Relaxed structures: Sn2Ge3Se4Te

Films of Sn2Ge3Se4Te with (010) faces were cut to different thicknesses. Each has the bulk's composition, and bare surfaces. Indices refer to the conventional cell of the ordered crystal (Cm). The in-plane lattice was held at the bulk's, and all atoms relaxed.

Sn2Ge3Se4Te (Cm), relaxed in r2SCAN:
{"group": "Cm", "cell": {"a": 14.863, "b": 4.088, "c": 10.181, "beta": 120.54}, "sites": [["Ge", "2a", 0.0846, 0.5, 0.3757], ["Ge", "2a", 0.2742, 0.5, 0.1918], ["Ge", "2a", 0.4844, 0.5, 0.9996], ["Se", "2a", 0.108, 0.5, 0.9101], ["Se", "2a", 0.2155, 0, 0.2944], ["Se", "2a", 0.3182, 0.5, 0.7203], ["Se", "2a", 0.4235, 0, 0.1056], ["Sn", "2a", 0.1914, 0, 0.8119], ["Sn", "2a", 0.3884, 0, 0.6049], ["Te", "2a", 0.0118, 0, 0.4858]]}

The (010) surface of Sn2Ge3Se4Te (Cm), 4.1 Å film, relaxed in HSE06:
20
Lattice="12.9304 0.3341 0 -2.4314 9.8861 0 0 0 15.0385" pbc="T T F"
Sn 6.912 9.139 6.266
Te 6.58 0.22 6.43
Sn 10.814 3.379 6.541
Ge 4.975 5.115 6.517
Ge 3.314 1.05 6.723
Se 8.186 4.153 6.75
Ge -0.611 7.053 6.811
Se 2.627 5.938 6.957
Se 9.923 8.191 6.985
Se 0.99 1.921 7.113
Se 6.239 7.031 7.926
Se 10.308 1.162 8.081
Se 4.674 3.08 8.054
Ge 7.07 2.277 8.227
Ge 8.564 6.16 8.315
Se 0.505 8.929 8.289
Ge 12.656 0.339 8.522
Sn 3.133 8.155 8.498
Te -1.101 4.996 8.609
Sn 1.663 4.029 8.772

The (010) surface of Sn2Ge3Se4Te (Cm), 4.1 Å film, relaxed in PBEsol:
20
Lattice="12.4217 -0.0035 0 -2.5904 9.7519 0 0 0 15.0385" pbc="T T F"
Te 6.223 0.062 6.279
Sn 6.409 8.742 6.273
Se 7.717 3.925 6.549
Sn 10.385 3.055 6.575
Ge 4.69 4.848 6.595
Ge 3.275 0.97 6.838
Se 9.307 7.748 6.774
Se 2.275 5.738 6.913
Ge -0.652 6.933 6.942
Se 0.824 1.844 7.009
Se 5.74 6.718 8.03
Se 9.781 0.861 8.125
Ge 6.854 2.055 8.097
Ge 8.19 5.844 8.201
Se 4.391 2.874 8.264
Ge 9.605 9.722 8.443
Sn 2.879 7.933 8.463
Se 0.211 8.803 8.489
Sn 1.493 3.868 8.765
Te -1.283 4.94 8.759

The (010) surface of Sn2Ge3Se4Te (Cm), 4.1 Å film, relaxed in r2SCAN:
20
Lattice="13.0565 0.4336 0 -2.3795 9.9058 0 0 0 15.0385" pbc="T T F"
Sn 7.051 9.238 6.273
Te 6.66 0.258 6.438
Sn 10.927 3.469 6.546
Ge 5.051 5.182 6.51
Ge 3.325 1.069 6.716
Se 8.303 4.212 6.793
Ge -0.593 7.062 6.8
Se 2.715 5.985 6.954
Se 10.098 8.319 7.02
Se 1.038 1.949 7.125
Se 6.376 7.119 7.913
Se 4.76 3.15 8.018
Se 10.433 1.249 8.085
Ge 7.125 2.326 8.238
Se 0.585 8.949 8.246
Ge 8.663 6.239 8.322
Ge 12.769 0.446 8.529
Sn 3.209 8.205 8.492
Te -1.058 4.994 8.601
Sn 1.712 4.068 8.766

The (010) surface of Sn2Ge3Se4Te (Cm), 6.1 Å film, relaxed in HSE06:
30
Lattice="12.9304 0.3341 0 -2.4314 9.8861 0 0 0 17.077" pbc="T T F"
Te 6.661 0.251 6.417
Sn 10.551 3.234 6.509
Se 2.813 5.947 6.548
Se 1.163 2.036 6.585
Se 10.09 8.477 6.624
Sn 6.761 9.07 6.609
Se 8.205 4.234 6.663
Ge -0.724 7.242 6.696
Ge 3.29 1.151 6.756
Ge 4.947 5.084 6.781
Se 10.105 1.143 8.538
Ge 7.229 2.063 8.538
Se 4.457 2.927 8.538
Sn 1.704 3.994 8.538
Te 11.653 5.214 8.538
Ge 8.753 5.841 8.538
Se 6.037 6.979 8.538
Sn 3.276 7.992 8.538
Se 0.302 8.916 8.538
Ge -2.329 9.838 8.538
Ge 3.29 1.151 10.321
Ge 4.947 5.084 10.296
Se 8.205 4.234 10.414
Ge -0.724 7.242 10.381
Se 1.163 2.036 10.492
Se 2.813 5.947 10.529
Se 10.09 8.477 10.453
Sn 6.761 9.07 10.468
Sn 10.551 3.234 10.568
Te 6.661 0.251 10.66

The (010) surface of Sn2Ge3Se4Te (Cm), 6.1 Å film, relaxed in PBEsol:
30
Lattice="12.4217 -0.0035 0 -2.5904 9.7519 0 0 0 17.077" pbc="T T F"
Te 6.329 0.098 6.419
Sn 10.082 2.911 6.436
Sn 6.294 8.824 6.545
Se 0.945 1.803 6.634
Se 2.498 5.694 6.565
Se 7.747 3.941 6.688
Ge -0.849 7.047 6.675
Se 9.376 7.799 6.673
Ge 3.154 0.996 6.757
Ge 4.7 4.904 6.799
Se 9.745 0.963 8.538
Ge 6.974 2.009 8.538
Se 4.265 2.814 8.538
Sn 1.548 3.854 8.538
Te 11.12 4.853 8.538
Ge 8.371 5.725 8.538
Se 5.71 6.803 8.538
Sn 2.919 7.797 8.538
Se 0.09 8.769 8.538
Ge -2.532 9.729 8.538
Ge 3.154 0.996 10.32
Ge 4.7 4.904 10.278
Se 0.945 1.803 10.443
Se 7.747 3.941 10.388
Ge -0.849 7.047 10.402
Se 9.376 7.799 10.404
Se 2.498 5.694 10.512
Sn 6.294 8.824 10.532
Sn 10.082 2.911 10.641
Te 6.329 0.098 10.658

The (010) surface of Sn2Ge3Se4Te (Cm), 6.1 Å film, relaxed in r2SCAN:
30
Lattice="13.0565 0.4336 0 -2.3795 9.9058 0 0 0 17.077" pbc="T T F"
Te 6.748 0.291 6.419
Sn 10.673 3.305 6.522
Se 1.229 2.103 6.575
Se 2.892 6.003 6.559
Se 10.291 8.656 6.614
Sn 6.907 9.121 6.628
Se 8.326 4.313 6.654
Ge -0.673 7.272 6.705
Ge 3.33 1.178 6.759
Ge 5.023 5.125 6.788
Se 10.221 1.186 8.538
Ge 7.23 2.106 8.538
Se 4.505 2.958 8.538
Sn 1.725 4.053 8.538
Te 11.787 5.314 8.538
Ge 8.835 5.896 8.538
Se 6.128 7.013 8.538
Sn 3.348 8.052 8.538
Se 0.374 8.939 8.538
Ge -2.298 9.884 8.538
Ge 3.33 1.178 10.318
Ge 5.023 5.125 10.289
Se 8.326 4.313 10.423
Ge -0.673 7.272 10.372
Sn 6.907 9.121 10.449
Se 1.229 2.103 10.502
Se 2.892 6.003 10.518
Se 10.291 8.656 10.463
Sn 10.673 3.305 10.555
Te 6.748 0.291 10.658

The (010) surface of Sn2Ge3Se4Te (Cm), 8.2 Å film, relaxed in HSE06:
40
Lattice="12.9304 0.3341 0 -2.4314 9.8861 0 0 0 19.1154" pbc="T T F"
Sn 10.668 3.321 6.274
Sn 6.928 8.955 6.402
Te 4.178 9.985 6.393
Se 10.194 8.633 6.452
Se 8.053 4.019 6.632
Ge 4.906 5.003 6.563
Se 1.042 2.06 6.74
Se 2.574 5.898 6.746
Ge -0.529 7.385 6.678
Ge 3.416 1.167 6.755
Se 10.351 1.217 7.99
Se 6.111 6.816 8.113
Ge 12.885 0.494 8.195
Ge 7.048 2.114 8.206
Se 4.606 3 8.224
Te -1.196 5.108 8.19
Ge 8.468 5.811 8.298
Sn 3.184 8.006 8.463
Se 0.543 9.159 8.513
Sn 1.559 4.05 8.552
Se 8.224 4.383 10.602
Sn 6.809 9.16 10.563
Sn 10.864 3.23 10.653
Ge 3.218 0.701 10.818
Te 6.485 0.332 10.926
Ge 5.204 5.27 10.92
Ge -0.632 6.89 10.909
Se 9.856 8.11 10.892
Se 0.862 1.706 11.002
Se 2.67 5.993 11.125
Se 10.255 1.122 12.37
Ge 7.152 2.609 12.437
Ge 8.665 6.277 12.361
Se 6.292 7.171 12.375
Se 0.372 8.795 12.483
Ge 10.155 10.113 12.553
Se 4.945 3.523 12.663
Sn 1.678 3.845 12.714
Te -1.071 4.875 12.723
Sn 2.987 8.097 12.842

The (010) surface of Sn2Ge3Se4Te (Cm), 8.2 Å film, relaxed in PBEsol:
40
Lattice="12.4217 -0.0035 0 -2.5904 9.7519 0 0 0 19.1154" pbc="T T F"
Te 6.234 0.086 6.24
Sn 10.31 3.015 6.495
Se 7.746 4.001 6.534
Sn 6.347 8.736 6.469
Ge 4.682 4.805 6.639
Se 2.284 5.626 6.554
Se 0.818 1.776 6.717
Se 9.311 7.813 6.697
Ge -0.7 7.124 6.82
Ge 3.274 0.967 6.861
Ge 6.889 2.059 8.101
Ge 8.25 5.833 8.232
Se 5.683 6.658 8.239
Se 9.786 0.948 8.272
Sn 2.828 7.755 8.266
Ge 12.333 0.011 8.369
Se 4.377 2.842 8.361
Sn 1.505 3.812 8.488
Te -1.233 5.021 8.549
Se 0.179 8.844 8.585
Se 7.685 3.966 10.53
Te 6.273 0.143 10.566
Sn 6.421 8.687 10.628
Ge 4.827 4.888 10.746
Sn 10.334 2.877 10.849
Se 2.28 5.826 10.843
Se 9.293 7.716 10.755
Ge 3.334 0.959 10.883
Se 0.767 1.784 10.876
Ge -0.617 6.937 11.014
Ge 6.806 2.246 12.295
Ge 8.189 5.842 12.254
Se 4.395 2.939 12.418
Se 5.734 6.65 12.398
Ge 9.598 9.679 12.477
Se 9.791 0.749 12.561
Sn 1.431 3.862 12.647
Sn 2.804 7.892 12.621
Se 0.24 8.879 12.582
Te -1.272 4.964 12.875

The (010) surface of Sn2Ge3Se4Te (Cm), 8.2 Å film, relaxed in r2SCAN:
40
Lattice="13.0565 0.4336 0 -2.3795 9.9058 0 0 0 19.1154" pbc="T T F"
Sn 10.762 3.415 6.245
Se 10.414 8.801 6.417
Sn 7.071 9.016 6.444
Te 4.332 10.044 6.437
Ge 4.963 5.037 6.586
Se 8.151 4.062 6.664
Ge -0.464 7.424 6.653
Ge 3.458 1.208 6.763
Se 1.098 2.104 6.769
Se 2.65 5.946 6.805
Se 10.501 1.315 7.975
Te -1.183 5.126 8.137
Se 6.206 6.85 8.122
Ge -0.04 0.179 8.183
Ge 7.101 2.163 8.248
Se 4.665 3.034 8.251
Ge 8.554 5.875 8.306
Sn 3.272 8.064 8.51
Se 0.637 9.2 8.503
Sn 1.566 4.1 8.581
Sn 6.904 9.27 10.534
Sn 10.99 3.328 10.605
Se 8.355 4.464 10.613
Ge 3.216 0.705 10.81
Ge 5.298 5.349 10.933
Ge -0.617 6.899 10.867
Se 10.003 8.204 10.864
Te 6.535 0.39 10.979
Se 0.867 1.68 10.994
Se 2.783 6.051 11.14
Se 10.368 1.21 12.311
Se 6.436 7.274 12.346
Ge 8.796 6.378 12.353
Ge 7.254 2.687 12.462
Se 0.433 8.798 12.451
Ge 10.302 10.206 12.529
Se 5.075 3.631 12.699
Sn 1.733 3.846 12.671
Te -1.007 4.874 12.679
Sn 3.044 8.151 12.87
